CsNa2Li3Bi2 (P3m1)

CsNa2Li3Bi2 was modelled from CsNa5Bi2 (P3m1) by replacing 60% of the Na by Li in an ordered pattern.

We optimised the atoms and lattice with plane-wave PBEsol in GPAW, keeping the symmetry. For comparison we relaxed it with the hybrid HSE06 (VASP) and the machine-learned potential PET-MAD-S 1.6+D3(BJ).

Computing times, on virtual CPUs of a shared AMD EPYC server
Method | k-points | One run
PBEsol (GPAW) | 5×5×2 | 41 s on 2 CPUs
r2SCAN (GPAW) | 5×5×2 | 6.6 min on 4 CPUs
TASK (VASP) | 5×5×2 | not given
B1WC (VASP) | 3×3×1 | not given
HSE06 (VASP) | 4×4×2 | not given
PET-MAD-S 1.6+D3(BJ) | n/a | under 1 s on 1 CPU
One run is the wall time to compute the 8-atom cell from scratch, at fixed geometry with those k-points, plus any analysis of its bands, orbitals and charges, which differs between methods. Semilocal runs correct the energies, forces and stresses of HSE06 (VASP) for a coarse k-mesh, and a single run's time leaves them out.

Spin-orbit coupling is left out of the properties listed below, though the crystal holds Bi. The HSE06 k-mesh is coarse, which can put its gap about 0.1 eV off.

The crystal is trigonal (P3m1). Its primitive cell in POSCAR format:
CsNa2Li3Bi2
1.0
5.1077 0 0
-2.5539 4.4234 0
0 0 11.2328
Na Li Cs Bi
2 3 1 2
Direct
0 0 0.3523
0.6667 0.3333 0.5792
0.3333 0.6667 0.4788
0.3333 0.6667 0.7165
0.6667 0.3333 0.2429
0 0 0.0044
0 0 0.6487
0.3333 0.6667 0.2301

Property | Method and value
Band gap (eV) | PBEsol gives 0.03, HSE06 gives 0.44
Formation energy (eV/atom) | PBEsol gives −0.409, HSE06 gives −0.477, PET-MAD-S 1.6+D3(BJ) gives −0.517
Volume per atom (Å³) | PBEsol gives 31.72, HSE06 gives 32.41, PET-MAD-S 1.6+D3(BJ) gives 31.44
Bulk modulus (GPa) | PBEsol gives 15, PET-MAD-S 1.6+D3(BJ) gives 14

The PBEsol gap is so narrow that the bands may be crossed or inverted. TASK in the program VASP disagrees on the band gap, giving 1.71 eV. The hybrid B1WC in the program VASP disagrees on the band gap, giving 0.69 eV.

At 0 K, PBEsol finds no imaginary vibration at the zone centre, though PBEsol in the program VASP finds almost no stiffness against one strain. Its PBEsol energy of mixing from CsNa5Bi2 and CsLi5Bi2 in the P3m1 structure is +31 meV/atom.